Relaxed structures: Fe2CoPd3Ni2

The amount of Li in Fe2CoPd3Ni2 was varied, by putting it in place of one Ni atom (next to 3 Fe, 6 Ni and 3 Pd) in cells of 32 and 16 atoms. In each cell the atoms and the lattice relaxed.

Li substituting for Ni (next to 3 Fe, 6 Ni and 3 Pd) in Fe2CoPd3Ni2 (R3m), 12.5% Li, spin-polarized, relaxed in PBEsol:
{"group": "R3m", "cell": {"a": 5.243, "c": 50.259}, "sites": [["Co", "3a", 0, 0, 0.7478], ["Co", "9b", 0.1672, 0.3343, 0.0811], ["Fe", "3a", 0, 0, 0.0036], ["Fe", "3a", 0, 0, 0.5005], ["Fe", "9b", 0.0009, 0.5005, 0.0036], ["Fe", "9b", 0.1676, 0.3353, 0.8335], ["Li", "3a", 0, 0, 0.8751], ["Ni", "3a", 0, 0, 0.3763], ["Ni", "9b", 0.0023, 0.5011, 0.8714], ["Ni", "9b", 0.1668, 0.3336, 0.7096], ["Pd", "3a", 0, 0, 0.1236], ["Pd", "3a", 0, 0, 0.247], ["Pd", "3a", 0, 0, 0.6286], ["Pd", "9b", 0.0002, 0.5001, 0.124], ["Pd", "9b", 0.0016, 0.5008, 0.2477], ["Pd", "9b", 0.1668, 0.3336, 0.9615]]}

Li substituting for Ni (next to 3 Fe, 6 Ni and 3 Pd) in Fe2CoPd3Ni2 (R3m), 25% Li, spin-polarized, relaxed in PBEsol:
16
Lattice="-2.6215 0 0 1.3107 -2.2703 0 0 1.5135 33.8447" pbc="T T T"
Li -1.311 -0.757 2.128
Pd 0 -1.514 4.238
Pd 0 0 6.634
Fe -1.311 -0.757 8.749
Ni 0 -1.514 10.726
Co 0 0 12.648
Pd -1.311 -0.757 14.792
Fe -1.311 0.757 16.956
Ni 0 0 18.862
Pd -1.311 -0.757 21.006
Pd -1.311 0.757 23.378
Fe 0 0 25.49
Ni -1.311 -0.757 27.466
Co -1.311 0.757 29.387
Pd 0 0 31.539
Fe -1.311 -0.757 33.682
